Relaxed structures: HfFe5

In HfFe5, one Fe atom in 20 (16-fold site) was replaced by Al, Ni or Cu. All runs used one cell of 24 atoms, in which the atoms and the lattice relaxed.

Al substituting for Fe (16-fold site) in HfFe5 (F-43m), 1 in 20, spin-polarized, relaxed in r2SCAN:
{"group": "P-43m", "cell": {"a": 6.841}, "sites": [["Al", "1b", 0.5, 0.5, 0.5], ["Fe", "3d", 0, 0, 0.5], ["Fe", "4e", 0.1259, 0.1259, 0.1259], ["Fe", "12i", 0.1258, 0.3749, 0.3749], ["Hf", "4e", 0.248, 0.248, 0.752]]}

Al substituting for Fe (16-fold site) in HfFe5 (F-43m), 1 in 20, spin-polarized, relaxed in PBEsol:
{"group": "P-43m", "cell": {"a": 6.701}, "sites": [["Al", "1b", 0.5, 0.5, 0.5], ["Fe", "3d", 0, 0, 0.5], ["Fe", "4e", 0.1259, 0.1259, 0.1259], ["Fe", "12i", 0.1264, 0.3747, 0.3747], ["Hf", "4e", 0.2479, 0.2479, 0.7521]]}

Ni substituting for Fe (16-fold site) in HfFe5 (F-43m), 1 in 20, spin-polarized, relaxed in r2SCAN:
{"group": "P-43m", "cell": {"a": 6.83}, "sites": [["Fe", "3d", 0, 0, 0.5], ["Fe", "4e", 0.1254, 0.1254, 0.1254], ["Fe", "12i", 0.124, 0.3739, 0.3739], ["Hf", "4e", 0.2511, 0.2511, 0.7489], ["Ni", "1b", 0.5, 0.5, 0.5]]}

Ni substituting for Fe (16-fold site) in HfFe5 (F-43m), 1 in 20, spin-polarized, relaxed in PBEsol:
{"group": "P-43m", "cell": {"a": 6.68}, "sites": [["Fe", "3d", 0, 0, 0.5], ["Fe", "4e", 0.1259, 0.1259, 0.1259], ["Fe", "12i", 0.1249, 0.3739, 0.3739], ["Hf", "4e", 0.2528, 0.2528, 0.7472], ["Ni", "1b", 0.5, 0.5, 0.5]]}

Cu substituting for Fe (16-fold site) in HfFe5 (F-43m), 1 in 20, spin-polarized, relaxed in r2SCAN:
{"group": "P-43m", "cell": {"a": 6.833}, "sites": [["Cu", "1b", 0.5, 0.5, 0.5], ["Fe", "3d", 0, 0, 0.5], ["Fe", "4e", 0.1256, 0.1256, 0.1256], ["Fe", "12i", 0.1242, 0.3738, 0.3738], ["Hf", "4e", 0.2501, 0.2501, 0.7499]]}

Cu substituting for Fe (16-fold site) in HfFe5 (F-43m), 1 in 20, spin-polarized, relaxed in PBEsol:
{"group": "P-43m", "cell": {"a": 6.687}, "sites": [["Cu", "1b", 0.5, 0.5, 0.5], ["Fe", "3d", 0, 0, 0.5], ["Fe", "4e", 0.1259, 0.1259, 0.1259], ["Fe", "12i", 0.1252, 0.3742, 0.3742], ["Hf", "4e", 0.2516, 0.2516, 0.7484]]}
